Relaxed structures: Ga2Al3As2Sb3

In Ga2Al3As2Sb3, a fraction x of the Sb atoms was replaced by P. Every composition used one cell of 10 atoms with 3 of these sites, and the atoms and the lattice relaxed.

Ga2Al3As2P3 (Cm), relaxed in PBE (VASP):
{"group": "Cm", "cell": {"a": 20.575, "b": 3.961, "c": 5.589, "beta": 105.75}, "sites": [["Al", "2a", 0.1037, 0.5, 0.6142], ["Al", "2a", 0.3001, 0.5, 0.7937], ["Al", "2a", 0.3964, 0, 0.3893], ["As", "2a", 0.1015, 0, 0.3531], ["As", "2a", 0.4984, 0, 0.7466], ["Ga", "2a", 0.2033, 0, 0.1968], ["Ga", "2a", 0.4964, 0.5, 0.0061], ["P", "2a", 0.2032, 0.5, 0.9521], ["P", "2a", 0.3002, 0, 0.5505], ["P", "2a", 0.3966, 0.5, 0.1475]]}
